GaB3N2P2 (Amm2)

GaB3N2P2 was derived from AlB3N2P2 (Amm2; itself made from BN by substitution) by replacing Al by Ga.

Method
The geometry is from PBEsol (VASP, 520 eV cutoff) under symmetry constraints. Values from the machine-learned potential PET-MAD-S 1.6 follow a separate relaxation.

Computing times, on virtual CPUs of a shared server
Method | k-points | One run
PBEsol (VASP) | 13×8×8 | 2.9 min on 2 CPUs
PET-MAD-S 1.6 | n/a | under 1 s on 1 CPU
One run is the wall time to compute the 8-atom cell from scratch, at fixed geometry with those k-points, plus any analysis of its bands, orbitals and charges, which differs between methods.

A machine-learned potential finds that this structure, once disturbed, distorts and gains at least 163 meV per atom. The formation energy's elemental references include orthorhombic P.

Structure
The crystal is orthorhombic (Amm2). Its primitive cell in extended XYZ format, in Å:
8
Lattice="3.0646 0 0 0 3.0587 4.4095 0 -3.0587 4.4095" pbc="T T T"
B 0 1.619 2.36
B 0 -1.619 2.36
B 1.532 0 4.255
N 0 0 7.514
N 0 0 3.355
Ga 1.532 0 8.619
P 1.532 -1.414 5.611
P 1.532 1.414 5.611

Ga has 2 N at 1.89 and 2 P at 2.16 Å; B has 2 N at 1.62 to 1.90 and 2 P at 1.92 to 1.96 Å.

Properties
Property | PBEsol | PET-MAD-S 1.6
Formation energy (eV/atom) | −0.109 | −0.111
Volume per atom (Å³) | 10.33 | 10.41
Bulk modulus (GPa) | n/a | 170

It has no band gap in PBEsol. The tight-binding model GFN1-xTB has no result, as it relaxes the crystal to another structure.

Stability
At 0 K, PET-MAD-S 1.6 finds it unstable, with imaginary vibration in a supercell of 64 atoms (down to 74i cm⁻¹).